Monoclinic CsAuTe3 from first principles

CsAuTe3 was built from CsAuSe3 (C2/c) by replacing Se by Te.

How was it computed?
The geometry is from r2SCAN (500 eV cutoff) under symmetry constraints. Single-point runs followed with the hybrid HSE06 and the hybrid DD-RSH-CAM+SOC. Values from PBEsol follow a separate relaxation.

Computing times, on virtual CPUs of a shared Intel Xeon server
Method | k-points | One run
r2SCAN | 5×5×4 | 3.8 min on 1 CPU
PBEsol | 5×5×4 | 2.1 min on 1 CPU
HSE06 | 3×3×2 | 96 s on 2 CPUs
DD-RSH-CAM+SOC | 3×3×2 | 5.8 min on 6 CPUs
One run is the wall time to compute the 10-atom cell from scratch, at fixed geometry with those k-points, plus any analysis of its bands, orbitals and charges, which differs between methods. One run of DD-RSH-CAM+SOC leaves out the run for its permittivity.

DD-RSH-CAM is a range-separated dielectric-dependent hybrid on PBE, with full exact exchange at short range and a share 1/ε∞ at long range. Its range is here the published mean, and isn't fitted. By the cell's electronic permittivity in r2SCAN, 1/ε∞ is 11.4%.

Where are the atoms?
data_CsAuTe3
_symmetry_space_group_name_H-M 'C2/c'
_symmetry_Int_Tables_number 15
_cell_length_a 7.293
_cell_length_b 13.364
_cell_length_c 8.375
_cell_angle_alpha 90
_cell_angle_beta 102.76
_cell_angle_gamma 90
loop_
_atom_site_label
_atom_site_fract_x
_atom_site_fract_y
_atom_site_fract_z
Te1 0 0.1932 0.25
Te2 0.2674 0.067 0.4453
Cs1 0 0.1761 0.75
Au1 0 0.5509 0.25

What is known of its stability?
At 0 K, r2SCAN finds no imaginary vibration at the zone centre.

What does the calculation predict?
Property | Method and value
Band gap (eV) | r2SCAN gives 0.98, HSE06 gives 1.35, PBEsol gives 0.27, DD-RSH-CAM+SOC gives 1.39
Formation energy (eV/atom) | r2SCAN gives −0.527, PBEsol gives −0.398
Volume per atom (Å³) | r2SCAN gives 39.80, PBEsol gives 36.01
Bulk modulus (GPa) | PBEsol gives 18
Harmonic-mean electron mass (m_e) | r2SCAN gives 0.696
Harmonic-mean hole mass (m_e) | r2SCAN gives 0.56
Shear modulus (GPa) | PBEsol gives 8
Debye temperature from elasticity (K) | PBEsol gives 112

In r2SCAN the gap is indirect; the valence edge is mainly Te p; the conduction edge is mainly Te p.